Relaxed structures: Mg2IrInO6

In Mg2IrInO6, one Ir atom in 4 was replaced by Fe, Ni or Ru. All runs used one cell of 40 atoms, in which the atoms and the lattice relaxed.

Mg2IrInO6 (R3), spin-polarized, not the ground state, relaxed in r2SCAN+rVV10:
{"group": "R3", "cell": {"a": 5.207, "c": 13.966}, "sites": [["In", "3a", 0, 0, 0.2083], ["Ir", "3a", 0, 0, 0.6956], ["Mg", "3a", 0, 0, 0.4916], ["Mg", "3a", 0, 0, 0.9998], ["O", "9b", 0.013, 0.7156, 0.6043], ["O", "9b", 0.0246, 0.3393, 0.7653]]}

Fe substituting for Ir in Mg2IrInO6 (R3), 1 in 4, spin-polarized, not the ground state, relaxed in r2SCAN:
{"group": "R3", "cell": {"a": 10.385, "c": 13.972}, "sites": [["Fe", "3a", 0, 0, 0.303], ["In", "3a", 0, 0, 0.7926], ["In", "9b", 0.1662, 0.3352, 0.1244], ["Ir", "9b", 0.0014, 0.5017, 0.3048], ["Mg", "3a", 0, 0, 0.0022], ["Mg", "3a", 0, 0, 0.5024], ["Mg", "9b", 0.0058, 0.5023, 0.9999], ["Mg", "9b", 0.1686, 0.8295, 0.8437], ["O", "9b", 0.0034, 0.1425, 0.3927], ["O", "9b", 0.0074, 0.6496, 0.3973], ["O", "9b", 0.0121, 0.3437, 0.2333], ["O", "9b", 0.0148, 0.8532, 0.2376], ["O", "9b", 0.0172, 0.191, 0.728], ["O", "9b", 0.1567, 0.6704, 0.2342], ["O", "9b", 0.1647, 0.1559, 0.9023], ["O", "9b", 0.1725, 0.4811, 0.7295]]}

Fe substituting for Ir in Mg2IrInO6 (R3), 1 in 4, spin-polarized, not the ground state, relaxed in r2SCAN+rVV10:
{"group": "R3", "cell": {"a": 10.361, "c": 13.92}, "sites": [["Fe", "3a", 0, 0, 0.3029], ["In", "3a", 0, 0, 0.7923], ["In", "9b", 0.1663, 0.3352, 0.1243], ["Ir", "9b", 0.0013, 0.5017, 0.3048], ["Mg", "3a", 0, 0, 0.002], ["Mg", "3a", 0, 0, 0.5026], ["Mg", "9b", 0.0057, 0.5022, 0.9998], ["Mg", "9b", 0.1685, 0.8295, 0.8437], ["O", "9b", 0.0036, 0.1427, 0.3928], ["O", "9b", 0.0078, 0.6499, 0.3975], ["O", "9b", 0.0119, 0.3435, 0.2333], ["O", "9b", 0.0148, 0.8529, 0.2374], ["O", "9b", 0.0169, 0.1911, 0.7283], ["O", "9b", 0.1573, 0.6708, 0.2342], ["O", "9b", 0.1644, 0.156, 0.9022], ["O", "9b", 0.173, 0.4815, 0.7297]]}

Ni substituting for Ir in Mg2IrInO6 (R3), 1 in 4, spin-polarized, not the ground state, relaxed in r2SCAN:
{"group": "R3", "cell": {"a": 10.385, "c": 13.965}, "sites": [["In", "3a", 0, 0, 0.792], ["In", "9b", 0.0016, 0.5021, 0.7919], ["Ir", "9b", 0.0021, 0.501, 0.3048], ["Mg", "3a", 0, 0, 0.001], ["Mg", "3a", 0, 0, 0.4995], ["Mg", "9b", 0.0105, 0.5051, 0.0006], ["Mg", "9b", 0.169, 0.828, 0.8452], ["Ni", "3a", 0, 0, 0.3055], ["O", "9b", 0.002, 0.3211, 0.5663], ["O", "9b", 0.0093, 0.648, 0.3971], ["O", "9b", 0.0149, 0.1899, 0.7279], ["O", "9b", 0.0186, 0.8488, 0.2359], ["O", "9b", 0.1433, 0.002, 0.3929], ["O", "9b", 0.1566, 0.6675, 0.2348], ["O", "9b", 0.1646, 0.1569, 0.9031], ["O", "9b", 0.1729, 0.4806, 0.7283]]}

Ni substituting for Ir in Mg2IrInO6 (R3), 1 in 4, spin-polarized, not the ground state, relaxed in PBEsol:
{"group": "R3", "cell": {"a": 10.405, "c": 13.937}, "sites": [["In", "3a", 0, 0, 0.7913], ["In", "9b", 0.0016, 0.5018, 0.7915], ["Ir", "9b", 0.0021, 0.5014, 0.3051], ["Mg", "3a", 0, 0, 0.0014], ["Mg", "3a", 0, 0, 0.5003], ["Mg", "9b", 0.0104, 0.5047, 0.0005], ["Mg", "9b", 0.1691, 0.8279, 0.8458], ["Ni", "3a", 0, 0, 0.3054], ["O", "9b", 0.0031, 0.3218, 0.5662], ["O", "9b", 0.0095, 0.6483, 0.3968], ["O", "9b", 0.0152, 0.1903, 0.7275], ["O", "9b", 0.0193, 0.8495, 0.2358], ["O", "9b", 0.1428, 0.0019, 0.393], ["O", "9b", 0.156, 0.6673, 0.2348], ["O", "9b", 0.1652, 0.156, 0.9028], ["O", "9b", 0.1731, 0.4803, 0.7286]]}

Ni substituting for Ir in Mg2IrInO6 (R3), 1 in 4, spin-polarized, not the ground state, relaxed in r2SCAN+rVV10:
{"group": "R3", "cell": {"a": 10.363, "c": 13.91}, "sites": [["In", "3a", 0, 0, 0.7917], ["In", "9b", 0.0015, 0.5021, 0.7917], ["Ir", "9b", 0.0021, 0.501, 0.3047], ["Mg", "3a", 0, 0, 0.0011], ["Mg", "3a", 0, 0, 0.4997], ["Mg", "9b", 0.0104, 0.505, 0.0005], ["Mg", "9b", 0.1691, 0.8281, 0.8452], ["Ni", "3a", 0, 0, 0.3055], ["O", "9b", 0.0019, 0.3211, 0.5662], ["O", "9b", 0.0099, 0.6483, 0.3972], ["O", "9b", 0.0146, 0.1901, 0.7281], ["O", "9b", 0.0183, 0.8487, 0.2358], ["O", "9b", 0.1431, 0.0017, 0.3929], ["O", "9b", 0.157, 0.6679, 0.2346], ["O", "9b", 0.1644, 0.1569, 0.903], ["O", "9b", 0.1733, 0.4809, 0.7285]]}

Ru substituting for Ir in Mg2IrInO6 (R3), 1 in 4, spin-polarized, not the ground state, relaxed in r2SCAN:
{"group": "R3", "cell": {"a": 10.428, "c": 14.03}, "sites": [["In", "3a", 0, 0, 0.7942], ["In", "9b", 0.0005, 0.4994, 0.7911], ["Ir", "9b", 0.002, 0.5008, 0.3046], ["Mg", "3a", 0, 0, 0.5052], ["Mg", "3a", 0, 0, 0.9998], ["Mg", "9b", 0.0003, 0.5007, 0.509], ["Mg", "9b", 0.0016, 0.5008, 0.001], ["O", "9b", 0.0002, 0.8214, 0.5676], ["O", "9b", 0.005, 0.1471, 0.3956], ["O", "9b", 0.0058, 0.649, 0.3967], ["O", "9b", 0.014, 0.3422, 0.2343], ["O", "9b", 0.0142, 0.8454, 0.2347], ["O", "9b", 0.0169, 0.1898, 0.7285], ["O", "9b", 0.1634, 0.155, 0.9023], ["O", "9b", 0.1729, 0.48, 0.7285], ["Ru", "3a", 0, 0, 0.3026]]}

Ru substituting for Ir in Mg2IrInO6 (R3), 1 in 4, spin-polarized, not the ground state, relaxed in PBEsol:
{"group": "R3", "cell": {"a": 10.442, "c": 13.997}, "sites": [["In", "3a", 0, 0, 0.7919], ["In", "9b", 0.1665, 0.3341, 0.1245], ["Ir", "9b", 0.0006, 0.5004, 0.3049], ["Mg", "3a", 0, 0, 0.0007], ["Mg", "3a", 0, 0, 0.5066], ["Mg", "9b", 0.0016, 0.5005, 0.0004], ["Mg", "9b", 0.1663, 0.8319, 0.8425], ["O", "9b", 0.0056, 0.1473, 0.3955], ["O", "9b", 0.0065, 0.6486, 0.3958], ["O", "9b", 0.0119, 0.3438, 0.2345], ["O", "9b", 0.0147, 0.846, 0.2347], ["O", "9b", 0.0183, 0.1911, 0.7284], ["O", "9b", 0.1562, 0.6687, 0.235], ["O", "9b", 0.1645, 0.1542, 0.9019], ["O", "9b", 0.1729, 0.4812, 0.729], ["Ru", "3a", 0, 0, 0.3031]]}

Ru substituting for Ir in Mg2IrInO6 (R3), 1 in 4, spin-polarized, not the ground state, relaxed in r2SCAN+rVV10:
{"group": "R3", "cell": {"a": 10.404, "c": 13.98}, "sites": [["In", "3a", 0, 0, 0.794], ["In", "9b", 0.0004, 0.4994, 0.7909], ["Ir", "9b", 0.002, 0.5008, 0.3045], ["Mg", "3a", 0, 0, 0.5053], ["Mg", "3a", 0, 0, 0.9999], ["Mg", "9b", 0.0002, 0.5007, 0.509], ["Mg", "9b", 0.0015, 0.5008, 0.0009], ["O", "9b", 0.0055, 0.1475, 0.3957], ["O", "9b", 0.0063, 0.6493, 0.3968], ["O", "9b", 0.0137, 0.3419, 0.2343], ["O", "9b", 0.0141, 0.845, 0.2346], ["O", "9b", 0.0167, 0.1899, 0.7287], ["O", "9b", 0.1551, 0.667, 0.2342], ["O", "9b", 0.1633, 0.1552, 0.9023], ["O", "9b", 0.1733, 0.4803, 0.7287], ["Ru", "3a", 0, 0, 0.3026]]}
